Tetragonal NiHgZn2 from first principles

The starting structure is that of AuZn (Pm-3m), with Au replaced by equal parts of Ni and Hg in one ordered arrangement.

How was it computed?
PBE: plane-wave DFT (VASP), gave the structure
PET-OMat-S: machine-learned potential, relaxed for itself

Computing times, on virtual CPUs of a shared server
Method | k-points | One run
PBE (VASP) | 12×12×5 | 1.7 min on 1 CPU
revTPSS (VASP) | 12×12×5 | 8.4 min on 2 CPUs
PET-OMat-S | n/a | under 1 s on 1 CPU
One run is the wall time to compute the 4-atom cell from scratch, at fixed geometry with those k-points, plus any analysis of its bands, orbitals and charges, which differs between methods.

A machine-learned potential finds that this structure, once disturbed, distorts and gains at least 37 meV per atom. The density of states is a broadened average over interpolated bands, and can be 20% or more from the value at the Fermi level itself. The properties listed below are for a state with no moment on Ni. The Fermi velocity is from interpolated bands, which at times puts it 10 to 20% too low.

What does the calculation predict?
Property | Method and value
Formation energy (eV/atom) | PBE gives −0.028, PET-OMat-S gives −0.030
Volume per atom (Å³) | PBE gives 15.86, PET-OMat-S gives 15.94
Bulk modulus (GPa) | PET-OMat-S gives 58
Density of states at E_F (states/eV per atom) | PBE gives 0.36
Highest phonon at Γ (cm⁻¹) | PBE gives 198, PET-OMat-S gives 206
Mean Fermi velocity (10⁵ m/s) | PBE gives 7.0

It has no band gap in PBE. With 16×16×6 k-points in place of 12×12×5, PBE gives a mean Fermi velocity of 7.7 × 10⁵ m/s. Local-orbital LDA in the program SIESTA has no result, as it relaxes the parent to another structure.

What is known of its stability?
At 0 K, PBE finds no imaginary vibration at the zone centre, though PET-OMat-S finds it unstable, with imaginary vibration in a supercell of 64 atoms (down to 34i cm⁻¹).

Where are the atoms?
The crystal is tetragonal (P4/mmm). Its primitive cell in extended XYZ format, in Å:
4
Lattice="2.9128 0 0 0 2.9128 0 0 0 7.4774" pbc="T T T"
Ni 0 0 3.739
Zn 1.456 1.456 2.292
Zn 1.456 1.456 5.185
Hg 0 0 0